Computed properties of CaLaAu2Pb2 (P-3m1)

This crystal was modelled from CaLaCu2Ge2 (P-3m1) by replacing Ge by Pb, then replacing Cu by Au.

r2SCAN: meta-GGA DFT (our DFT code), gave the structure
HSE06: hybrid DFT (our DFT code), relaxed for itself
PBEsol: plane-wave DFT (our DFT code), relaxed for itself
MACE-MPA-0: machine-learned potential, relaxed for itself

Computing times, on virtual CPUs of a shared AMD EPYC server
Method | k-points | One run
r2SCAN (our DFT code) | 10×10×5 | 55 s on 1 CPU
r2SCAN (VASP) | 10×10×5 | not given
PBEsol (our DFT code) | 10×10×5 | 39 s on 1 CPU
r2SCAN (our DFT code, second run) | 10×10×5 | 38 s on 1 CPU
HSE06 (our DFT code) | 8×8×4 | 51 s on 6 CPUs
HISS (our DFT code) | 8×8×4 | 41 s on 6 CPUs
MACE-MPA-0 | n/a | under 1 s on 1 CPU
One run is the wall time to compute the 6-atom cell from scratch, at fixed geometry with those k-points, plus any analysis of its bands, orbitals and charges, which differs between methods.

A machine-learned potential finds that this structure, once disturbed, distorts and gains at least 41 meV per atom. HSE06 tends to make a metal's bands too wide and its moments too large, so a GGA is often nearer to measurement. The density of states is a broadened average over interpolated bands, and can be 20% or more from the value at the Fermi level itself.

The crystal is trigonal (P-3m1). Its primitive cell in extended XYZ format, in Å:
6
Lattice="4.8511 0 0 -2.4256 4.2012 0 0 0 7.7252" pbc="T T T"
Ca 0 0 0
Au 0 2.801 1.67
Au 2.426 1.4 6.055
Pb 0 2.801 5.762
Pb 2.426 1.4 1.964
La 0 0 3.863

Formation energy (eV/atom): r2SCAN gives −0.717, HSE06 gives −0.687, PBEsol gives −0.625, MACE-MPA-0 gives −0.605
Volume per atom (Å³): r2SCAN gives 26.24, HSE06 gives 26.27, PBEsol gives 25.17, MACE-MPA-0 gives 26.20
Bulk modulus (GPa): PBEsol gives 63, MACE-MPA-0 gives 51
Density of states at E_F (states/eV per atom): r2SCAN gives 0.40, HSE06 gives 0.33, PBEsol gives 0.40
Shear modulus (GPa): PBEsol gives 32, MACE-MPA-0 gives 24
Debye temperature from elasticity (K): PBEsol gives 196, MACE-MPA-0 gives 168
Highest phonon at Γ (cm⁻¹): PBEsol gives 190, MACE-MPA-0 gives 161

It has no band gap in r2SCAN. It has none in HSE06 or HISS either.

At 0 K, PBEsol finds it unstable, with imaginary vibration at the zone centre (down to 33i cm⁻¹).